Relaxed structures: SrZn2O3

In SrZn2O3, every Sr atom was replaced by Ca or Pb. Each began in the structure of SrZn2O3, and the atoms and the lattice relaxed within its symmetry.

SrZn2O3 (Immm), relaxed in HSE06 (our DFT code):
{"group": "Immm", "cell": {"a": 3.325, "b": 4.275, "c": 10.44}, "sites": [["O", "2c", 0, 0, 0.5], ["O", "4j", 0, 0.5, 0.3015], ["Sr", "2a", 0, 0, 0], ["Zn", "4i", 0, 0, 0.3117]]}

SrZn2O3 (Immm), relaxed in HSEsol (our DFT code):
{"group": "Immm", "cell": {"a": 3.286, "b": 4.227, "c": 10.34}, "sites": [["O", "2c", 0, 0, 0.5], ["O", "4j", 0, 0.5, 0.3018], ["Sr", "2a", 0, 0, 0], ["Zn", "4i", 0, 0, 0.3118]]}

CaZn2O3 (Immm), unstable to distortion according to a learned potential, relaxed in HSE06 (our DFT code):
{"group": "Immm", "cell": {"a": 3.168, "b": 4.253, "c": 10.305}, "sites": [["Ca", "2a", 0, 0, 0], ["O", "2c", 0, 0, 0.5], ["O", "4j", 0, 0.5, 0.3127], ["Zn", "4i", 0, 0, 0.3123]]}

CaZn2O3 (Immm), unstable to distortion according to a learned potential, relaxed in PBEsol (our DFT code):
{"group": "Immm", "cell": {"a": 3.144, "b": 4.236, "c": 10.271}, "sites": [["Ca", "2a", 0, 0, 0], ["O", "2c", 0, 0, 0.5], ["O", "4j", 0, 0.5, 0.314], ["Zn", "4i", 0, 0, 0.3125]]}

CaZn2O3 (Immm), unstable to distortion according to a learned potential, relaxed in r2SCAN (our DFT code):
{"group": "Immm", "cell": {"a": 3.155, "b": 4.232, "c": 10.315}, "sites": [["Ca", "2a", 0, 0, 0], ["O", "2c", 0, 0, 0.5], ["O", "4j", 0, 0.5, 0.313], ["Zn", "4i", 0, 0, 0.3126]]}

CaZn2O3 (Immm), unstable to distortion according to a learned potential, relaxed in HSEsol (our DFT code):
{"group": "Immm", "cell": {"a": 3.131, "b": 4.202, "c": 10.223}, "sites": [["Ca", "2a", 0, 0, 0], ["O", "2c", 0, 0, 0.5], ["O", "4j", 0, 0.5, 0.3129], ["Zn", "4i", 0, 0, 0.3123]]}

PbZn2O3 (Immm), unstable to distortion according to a learned potential, relaxed in r2SCAN (our DFT code):
{"group": "Immm", "cell": {"a": 3.376, "b": 4.245, "c": 10.536}, "sites": [["O", "2c", 0, 0, 0.5], ["O", "4j", 0, 0.5, 0.2968], ["Pb", "2a", 0, 0, 0], ["Zn", "4i", 0, 0, 0.3118]]}

PbZn2O3 (Immm), unstable to distortion according to a learned potential, relaxed in HSEsol (our DFT code):
{"group": "Immm", "cell": {"a": 3.336, "b": 4.214, "c": 10.443}, "sites": [["O", "2c", 0, 0, 0.5], ["O", "4j", 0, 0.5, 0.2975], ["Pb", "2a", 0, 0, 0], ["Zn", "4i", 0, 0, 0.3118]]}

PbZn2O3 (Immm), unstable to distortion according to a learned potential, relaxed in LDA (SIESTA):
{"group": "Immm", "cell": {"a": 3.317, "b": 4.178, "c": 10.482}, "sites": [["O", "2c", 0, 0, 0.5], ["O", "4j", 0, 0.5, 0.2985], ["Pb", "2a", 0, 0, 0], ["Zn", "4i", 0, 0, 0.3124]]}

CaZn2O3 (Immm), held on the lattice of SrZn2O3, relaxed in HSE06 (our DFT code):
{"group": "Immm", "cell": {"a": 3.325, "b": 4.275, "c": 10.441}, "sites": [["Ca", "2a", 0, 0, 0], ["O", "2c", 0, 0, 0.5], ["O", "4j", 0, 0.5, 0.3086], ["Zn", "4i", 0, 0, 0.3117]]}

CaZn2O3 (Immm), held on the lattice of SrZn2O3, relaxed in PBEsol (our DFT code):
{"group": "Immm", "cell": {"a": 3.304, "b": 4.255, "c": 10.396}, "sites": [["Ca", "2a", 0, 0, 0], ["O", "2c", 0, 0, 0.5], ["O", "4j", 0, 0.5, 0.3098], ["Zn", "4i", 0, 0, 0.3117]]}

CaZn2O3 (Immm), held on the lattice of SrZn2O3, relaxed in r2SCAN (our DFT code):
{"group": "Immm", "cell": {"a": 3.322, "b": 4.261, "c": 10.432}, "sites": [["Ca", "2a", 0, 0, 0], ["O", "2c", 0, 0, 0.5], ["O", "4j", 0, 0.5, 0.3088], ["Zn", "4i", 0, 0, 0.3117]]}

CaZn2O3 (Immm), held on the lattice of SrZn2O3, relaxed in HSEsol (our DFT code):
{"group": "Immm", "cell": {"a": 3.287, "b": 4.226, "c": 10.341}, "sites": [["Ca", "2a", 0, 0, 0], ["O", "2c", 0, 0, 0.5], ["O", "4j", 0, 0.5, 0.3087], ["Zn", "4i", 0, 0, 0.3116]]}

CaZn2O3 (Immm), held on the lattice of SrZn2O3, relaxed in LDA (SIESTA):
{"group": "Immm", "cell": {"a": 3.265, "b": 4.191, "c": 10.378}, "sites": [["Ca", "2a", 0, 0, 0], ["O", "2c", 0, 0, 0.5], ["O", "4j", 0, 0.5, 0.3103], ["Zn", "4i", 0, 0, 0.3117]]}
